Relaxed structures: Au4AgSn

The outermost plane of Au on both faces of a (010) film of Au4AgSn was replaced by Co, Pd or In. The film has 18 atoms in its cell. They relaxed, at the in-plane lattice that an earlier step gave it.

A (010) film of Au4AgSn, about 13 Å thick (on the ordered crystal's own axes), relaxed in PBEsol:
18
Lattice="5.0358 -0.0005 0 -1.5044 4.8127 0 0 0 24.7984" pbc="T T F"
Au 0 0 6.648
Au 1.766 2.406 6.614
Sn 2.518 0 7.804
Ag -0.752 2.406 7.96
Au 0 0 9.541
Au 1.766 2.406 9.486
Au 2.518 0 10.893
Au -0.752 2.406 10.909
Ag 0 0 12.399
Sn 1.766 2.406 12.399
Au 2.518 0 13.905
Au -0.752 2.406 13.889
Au 0 0 15.257
Au 1.766 2.406 15.312
Ag -0.752 2.406 16.838
Sn 2.518 0 16.994
Au 0 0 18.151
Au 1.766 2.406 18.184

A (010) film of Au4AgSn, about 13 Å thick (on the ordered crystal's own axes), relaxed in r2SCAN:
18
Lattice="5.0358 -0.0005 0 -1.5044 4.8127 0 0 0 24.7984" pbc="T T F"
Au 1.766 2.406 6.447
Au 0 0 6.476
Sn 2.518 0 7.633
Ag -0.752 2.406 7.866
Au 1.766 2.406 9.406
Au 0 0 9.461
Au 2.518 0 10.856
Au -0.752 2.406 10.879
Ag 0 0 12.399
Sn 1.766 2.406 12.399
Au 2.518 0 13.943
Au -0.752 2.406 13.92
Au 0 0 15.338
Au 1.766 2.406 15.393
Ag -0.752 2.406 16.932
Sn 2.518 0 17.165
Au 0 0 18.322
Au 1.766 2.406 18.352

A (010) film of Au4AgSn, about 13 Å thick (on the ordered crystal's own axes), with Co for the outermost Au, spin-polarized, relaxed in PBEsol:
18
Lattice="5.0358 -0.0005 0 -1.5044 4.8127 0 0 0 24.5688" pbc="T T F"
Co 0 0 6.95
Sn 2.518 0 6.871
Co 1.766 2.406 6.954
Ag -0.752 2.406 7.822
Au 0 0 9.439
Au 1.766 2.406 9.423
Au 2.518 0 10.755
Au -0.752 2.406 10.782
Ag 0 0 12.284
Sn 1.766 2.406 12.284
Au 2.518 0 13.814
Au -0.752 2.406 13.787
Au 0 0 15.13
Au 1.766 2.406 15.146
Ag -0.752 2.406 16.747
Co 0 0 17.619
Co 1.766 2.406 17.615
Sn 2.518 0 17.698

A (010) film of Au4AgSn, about 13 Å thick (on the ordered crystal's own axes), with Co for the outermost Au, spin-polarized, relaxed in r2SCAN (doubtful):
18
Lattice="5.0358 -0.0005 0 -1.5044 4.8127 0 0 0 24.5688" pbc="T T F"
Sn 2.518 0 6.206
Co 0 0 6.784
Co 1.766 2.406 6.763
Ag -0.752 2.406 7.805
Au 0 0 9.336
Au 1.766 2.406 9.297
Au 2.518 0 10.693
Au -0.752 2.406 10.771
Ag 0 0 12.284
Sn 1.766 2.406 12.284
Au -0.752 2.406 13.798
Au 2.518 0 13.876
Au 0 0 15.233
Au 1.766 2.406 15.271
Ag -0.752 2.406 16.764
Co 0 0 17.784
Co 1.766 2.406 17.806
Sn 2.518 0 18.363

A (010) film of Au4AgSn, about 13 Å thick (on the ordered crystal's own axes), with Pd for the outermost Au, relaxed in PBEsol:
18
Lattice="5.0358 -0.0005 0 -1.5044 4.8127 0 0 0 24.5688" pbc="T T F"
Pd 0 0 6.719
Pd 1.766 2.406 6.692
Sn 2.518 0 7.584
Ag -0.752 2.406 7.896
Au 0 0 9.436
Au 1.766 2.406 9.391
Au 2.518 0 10.767
Au -0.752 2.406 10.811
Ag 0 0 12.284
Sn 1.766 2.406 12.284
Au 2.518 0 13.801
Au -0.752 2.406 13.758
Au 0 0 15.133
Au 1.766 2.406 15.178
Ag -0.752 2.406 16.673
Sn 2.518 0 16.985
Pd 0 0 17.85
Pd 1.766 2.406 17.876

A (010) film of Au4AgSn, about 13 Å thick (on the ordered crystal's own axes), with Pd for the outermost Au, relaxed in r2SCAN:
18
Lattice="5.0358 -0.0005 0 -1.5044 4.8127 0 0 0 24.5688" pbc="T T F"
Pd 0 0 6.597
Pd 1.766 2.406 6.573
Sn 2.518 0 7.462
Ag -0.752 2.406 7.801
Au 1.766 2.406 9.311
Au 0 0 9.353
Au 2.518 0 10.736
Au -0.752 2.406 10.78
Ag 0 0 12.284
Sn 1.766 2.406 12.284
Au 2.518 0 13.833
Au -0.752 2.406 13.789
Au 0 0 15.215
Au 1.766 2.406 15.258
Ag -0.752 2.406 16.768
Sn 2.518 0 17.106
Pd 0 0 17.972
Pd 1.766 2.406 17.996

A (010) film of Au4AgSn, about 13 Å thick (on the ordered crystal's own axes), with In for the outermost Au, relaxed in PBEsol:
18
Lattice="5.0358 -0.0005 0 -1.5044 4.8127 0 0 0 24.5688" pbc="T T F"
In 1.766 2.406 6.02
In 0 0 6.081
Ag -0.752 2.406 7.815
Sn 2.518 0 7.976
Au 1.766 2.406 9.226
Au 0 0 9.321
Au 2.518 0 10.843
Au -0.752 2.406 10.782
Ag 0 0 12.284
Sn 1.766 2.406 12.284
Au 2.518 0 13.726
Au -0.752 2.406 13.787
Au 0 0 15.248
Au 1.766 2.406 15.343
Sn 2.518 0 16.592
Ag -0.752 2.406 16.754
In 0 0 18.488
In 1.766 2.406 18.548

A (010) film of Au4AgSn, about 13 Å thick (on the ordered crystal's own axes), with In for the outermost Au, relaxed in r2SCAN:
18
Lattice="5.0358 -0.0005 0 -1.5044 4.8127 0 0 0 24.5688" pbc="T T F"
In 0 0 5.943
In 1.766 2.406 5.872
Ag -0.752 2.406 7.69
Sn 2.518 0 7.887
Au 1.766 2.406 9.147
Au 0 0 9.24
Au -0.752 2.406 10.747
Au 2.518 0 10.809
Ag 0 0 12.284
Sn 1.766 2.406 12.284
Au 2.518 0 13.759
Au -0.752 2.406 13.822
Au 0 0 15.329
Au 1.766 2.406 15.422
Sn 2.518 0 16.682
Ag -0.752 2.406 16.879
In 0 0 18.626
In 1.766 2.406 18.697
